Relaxed structures: AgCoO2

Shear strain was applied to AgCoO2 between [0001] and [11-20]. The strain is the decrease of the right angle between them, in hundredths of a radian. Indices refer to the conventional cell of the ordered crystal (R-3m). Only the atoms relaxed in the strained cells.

AgCoO2 (R-3m), +1.5% shear strain between [0001] and [11-20], relaxed in PBEsol (our DFT code):
{"group": "P-1", "cell": {"a": 2.843, "b": 2.843, "c": 6.318, "alpha": 77.43, "beta": 89.58, "gamma": 60.0}, "sites": [["Ag", "1a", 0, 0, 0], ["Co", "1f", 0.5, 0, 0.5], ["O", "2i", 0.1197, 0.7651, 0.3455]]}

AgCoO2 (R-3m), +3% shear strain between [0001] and [11-20], relaxed in PBEsol (our DFT code):
{"group": "P-1", "cell": {"a": 2.843, "b": 2.843, "c": 6.298, "alpha": 77.81, "beta": 89.17, "gamma": 60.01}, "sites": [["Ag", "1a", 0, 0, 0], ["Co", "1f", 0.5, 0, 0.5], ["O", "2i", 0.1243, 0.7606, 0.3455]]}

AgCoO2 (R-3m), +4.5% shear strain between [0001] and [11-20], relaxed in PBEsol (our DFT code):
{"group": "P-1", "cell": {"a": 2.843, "b": 2.843, "c": 6.278, "alpha": 78.2, "beta": 88.75, "gamma": 60.01}, "sites": [["Ag", "1a", 0, 0, 0], ["Co", "1f", 0.5, 0, 0.5], ["O", "2i", 0.1289, 0.756, 0.3454]]}

AgCoO2 (R-3m), +4.5% shear strain between [0001] and [11-20], relaxed in r2SCAN (our DFT code):
{"group": "P-1", "cell": {"a": 2.86, "b": 2.86, "c": 6.298, "alpha": 88.75, "beta": 78.16, "gamma": 60.01}, "sites": [["Ag", "1a", 0, 0, 0], ["Co", "1g", 0, 0.5, 0.5], ["O", "2i", 0.2437, 0.8711, 0.6557]]}

AgCoO2 (R-3m), +4.5% shear strain between [0001] and [11-20], relaxed in PBE (CP2K):
{"group": "P-1", "cell": {"a": 2.895, "b": 2.895, "c": 6.41, "alpha": 88.75, "beta": 78.23, "gamma": 60.01}, "sites": [["Ag", "1a", 0, 0, 0], ["Co", "1g", 0, 0.5, 0.5], ["O", "2i", 0.2448, 0.8708, 0.6532]]}
